Relaxed structures: Sc6YGaO12

In Sc6YGaO12, every Ga atom was replaced by In or Bi. Each began in the structure of Sc6YGaO12, and the atoms and the lattice relaxed within its symmetry.

Sc6YGaO12 (R-3), relaxed in HSE06:
{"group": "R-3", "cell": {"a": 9.031, "c": 10.172}, "sites": [["Ga", "3a", 0, 0, 0], ["O", "18f", 0.0252, 0.2281, 0.3992], ["O", "18f", 0.0291, 0.1841, 0.8772], ["Sc", "18f", 0.0374, 0.2621, 0.2011], ["Y", "3b", 0, 0, 0.5]]}

Sc6YGaO12 (R-3), relaxed in HSEsol:
{"group": "R-3", "cell": {"a": 8.963, "c": 10.101}, "sites": [["Ga", "3a", 0, 0, 0], ["O", "18f", 0.0257, 0.2286, 0.3994], ["O", "18f", 0.0291, 0.1843, 0.8776], ["Sc", "18f", 0.0376, 0.2623, 0.2009], ["Y", "3b", 0, 0, 0.5]]}

Sc6YInO12 (R-3), relaxed in PBEsol:
{"group": "R-3", "cell": {"a": 9.023, "c": 10.5}, "sites": [["In", "3a", 0, 0, 0], ["O", "18f", 0.0221, 0.2258, 0.3991], ["O", "18f", 0.0284, 0.1891, 0.8653], ["Sc", "18f", 0.0375, 0.2637, 0.208], ["Y", "3b", 0, 0, 0.5]]}

Sc6YInO12 (R-3), relaxed in r2SCAN:
{"group": "R-3", "cell": {"a": 9.067, "c": 10.532}, "sites": [["In", "3a", 0, 0, 0], ["O", "18f", 0.0216, 0.2254, 0.3987], ["O", "18f", 0.0282, 0.1888, 0.8662], ["Sc", "18f", 0.0371, 0.2635, 0.2076], ["Y", "3b", 0, 0, 0.5]]}

Sc6YInO12 (R-3), relaxed in HSEsol:
{"group": "R-3", "cell": {"a": 8.985, "c": 10.446}, "sites": [["In", "3a", 0, 0, 0], ["O", "18f", 0.0224, 0.2259, 0.3991], ["O", "18f", 0.0283, 0.1888, 0.8663], ["Sc", "18f", 0.0375, 0.2638, 0.2074], ["Y", "3b", 0, 0, 0.5]]}

Sc6YBiO12 (R-3), relaxed in PBEsol:
{"group": "R-3", "cell": {"a": 9.029, "c": 10.889}, "sites": [["Bi", "3a", 0, 0, 0], ["O", "18f", 0.0178, 0.2219, 0.3979], ["O", "18f", 0.0266, 0.192, 0.8528], ["Sc", "18f", 0.0371, 0.2637, 0.2145], ["Y", "3b", 0, 0, 0.5]]}

Sc6YBiO12 (R-3), relaxed in r2SCAN:
{"group": "R-3", "cell": {"a": 9.074, "c": 10.933}, "sites": [["Bi", "3a", 0, 0, 0], ["O", "18f", 0.0172, 0.2214, 0.3975], ["O", "18f", 0.0264, 0.1917, 0.8534], ["Sc", "18f", 0.0368, 0.2634, 0.2142], ["Y", "3b", 0, 0, 0.5]]}

Sc6YBiO12 (R-3), relaxed in HSEsol:
{"group": "R-3", "cell": {"a": 8.988, "c": 10.849}, "sites": [["Bi", "3a", 0, 0, 0], ["O", "18f", 0.0179, 0.222, 0.398], ["O", "18f", 0.0266, 0.1917, 0.8535], ["Sc", "18f", 0.0373, 0.2638, 0.2141], ["Y", "3b", 0, 0, 0.5]]}

Sc6YInO12 (R-3), held on the lattice of Sc6YGaO12, relaxed in HSE06:
{"group": "R-3", "cell": {"a": 9.031, "c": 10.172}, "sites": [["In", "3a", 0, 0, 0], ["O", "18f", 0.0225, 0.2253, 0.399], ["O", "18f", 0.0285, 0.1895, 0.8658], ["Sc", "18f", 0.0378, 0.2644, 0.2048], ["Y", "3b", 0, 0, 0.5]]}

Sc6YInO12 (R-3), held on the lattice of Sc6YGaO12, relaxed in PBEsol:
{"group": "R-3", "cell": {"a": 9.0, "c": 10.156}, "sites": [["In", "3a", 0, 0, 0], ["O", "18f", 0.0225, 0.2257, 0.3992], ["O", "18f", 0.0287, 0.19, 0.8648], ["Sc", "18f", 0.0381, 0.2646, 0.2052], ["Y", "3b", 0, 0, 0.5]]}

Sc6YInO12 (R-3), held on the lattice of Sc6YGaO12, relaxed in r2SCAN:
{"group": "R-3", "cell": {"a": 9.044, "c": 10.181}, "sites": [["In", "3a", 0, 0, 0], ["O", "18f", 0.0221, 0.2253, 0.3988], ["O", "18f", 0.0285, 0.1896, 0.8658], ["Sc", "18f", 0.0378, 0.2644, 0.2048], ["Y", "3b", 0, 0, 0.5]]}

Sc6YInO12 (R-3), held on the lattice of Sc6YGaO12, relaxed in HSEsol:
{"group": "R-3", "cell": {"a": 8.963, "c": 10.101}, "sites": [["In", "3a", 0, 0, 0], ["O", "18f", 0.0229, 0.2258, 0.3992], ["O", "18f", 0.0286, 0.1897, 0.8658], ["Sc", "18f", 0.0382, 0.2646, 0.2047], ["Y", "3b", 0, 0, 0.5]]}
